Computed properties of CuGaPCl (Cc)

The starting structure is that of CuInSe2 (I-42d), with In replaced by Ga and Se replaced by equal parts of P and Cl in one ordered arrangement.

Structure relaxed by PBEsol in our DFT code. Also run on that structure: the hybrid HSE06 (our DFT code). Relaxed separately: the machine-learned potential PET-MAD-S 1.6+D3(BJ) and r2SCAN+D4 (our DFT code).

Computing times, on virtual CPUs of a shared Intel Xeon (Granite Rapids) server
Method | k-points | One run
PBEsol (our DFT code) | 6×6×5 | 2.7 min on 1 CPU
r2SCAN+D4 (our DFT code) | 6×6×5 | 4 min on 1 CPU
HSE06 (our DFT code) | 3×3×3 | 4.8 min on 1 CPU
PET-MAD-S 1.6+D3(BJ) | n/a | under 1 s on 1 CPU
One run is the wall time to compute the 8-atom cell from scratch, at fixed geometry with those k-points, plus any analysis of its bands, orbitals and charges, which differs between methods.

The formation energy's elemental references include orthorhombic P.

Property | PBEsol | HSE06 | PET-MAD-S 1.6+D3(BJ) | r2SCAN+D4
Band gap (eV) | 0.65 | 1.54 | n/a | 0.95
Formation energy (eV/atom) | −0.332 | n/a | −0.426 | −0.436
Volume per atom (Å³) | 20.69 | n/a | 20.63 | 20.75
Bulk modulus (GPa) | 37 | n/a | 42 | n/a
Harmonic-mean electron mass (m_e) | 0.211 | n/a | n/a | 0.258
Harmonic-mean hole mass (m_e) | 0.36 | n/a | n/a | 0.47

In PBEsol the gap is direct; the valence edge is mainly P p and Cu d. mBJ in the program VASP has no result, as it failed a test of convergence.

At 0 K, PBEsol finds no imaginary vibration at the zone centre.

data_CuGaPCl
_symmetry_space_group_name_H-M 'Cc'
_symmetry_Int_Tables_number 9
_cell_length_a 7.9
_cell_length_b 7.586
_cell_length_c 6.756
_cell_angle_alpha 90
_cell_angle_beta 125.17
_cell_angle_gamma 90
loop_
_atom_site_label
_atom_site_fract_x
_atom_site_fract_y
_atom_site_fract_z
P1 0.2389 0.3988 0.2444
Cl1 0.2267 0.1042 0.7345
Cu1 0.2009 0.6384 0.0385
Ga1 0.0835 0.1683 0.9826

Ga has 2 Cl at 2.50 to 2.55 and 2 P at 2.28 Å; Cu has 1 Cl at 2.30 and 2 P at 2.19 to 2.20 Å.